Relaxed structures: Y3Zn2Ga

One point defect at a time was put into Y3Zn2Ga: Zn vacancy; Ga vacancy. The perfect cell has 36 atoms. Its lattice was held, and the atoms relaxed.

Y3Zn2Ga (P-3m1), relaxed in PBEsol (GPAW):
{"group": "P-3m1", "cell": {"a": 4.979, "c": 6.103}, "sites": [["Ga", "1b", 0, 0, 0.5], ["Y", "1a", 0, 0, 0], ["Y", "2d", "1/3", "2/3", 0.6663], ["Zn", "2d", "1/3", "2/3", 0.1561]]}

A neutral Zn vacancy in Y3Zn2Ga (P-3m1), 36-atom cell, relaxed in PBEsol (GPAW):
{"group": "P31m", "cell": {"a": 8.624, "c": 12.206}, "sites": [["Ga", "3c", 0, 0.6651, 0.7486], ["Ga", "3c", 0, 0.668, 0.2503], ["Y", "1a", 0, 0, 0.1698], ["Y", "1a", 0, 0, 0.6668], ["Y", "2b", "1/3", "2/3", 0.1659], ["Y", "2b", "1/3", "2/3", 0.6663], ["Y", "3c", 0, 0.332, 0.3341], ["Y", "3c", 0, 0.3321, 0.8334], ["Y", "3c", 0, 0.6643, 0.9992], ["Y", "3c", 0, 0.6724, 0.4985], ["Zn", "1a", 0, 0, 0.9248], ["Zn", "2b", "1/3", "2/3", 0.4213], ["Zn", "2b", "1/3", "2/3", 0.9201], ["Zn", "3c", 0, 0.3286, 0.0788], ["Zn", "3c", 0, 0.3403, 0.5803]]}

A neutral Ga vacancy in Y3Zn2Ga (P-3m1), 36-atom cell, relaxed in PBEsol (GPAW):
{"group": "P-31m", "cell": {"a": 8.624, "c": 12.206}, "sites": [["Ga", "1b", 0, 0, 0.5], ["Ga", "2c", "1/3", "2/3", 0], ["Ga", "2d", "1/3", "2/3", 0.5], ["Y", "2e", 0, 0, 0.25], ["Y", "4h", "1/3", "2/3", 0.2498], ["Y", "6k", 0, 0.3303, 0.9183], ["Y", "6k", 0, 0.3337, 0.4175], ["Zn", "6k", 0, 0.334, 0.673], ["Zn", "6k", 0, 0.3349, 0.1714]]}
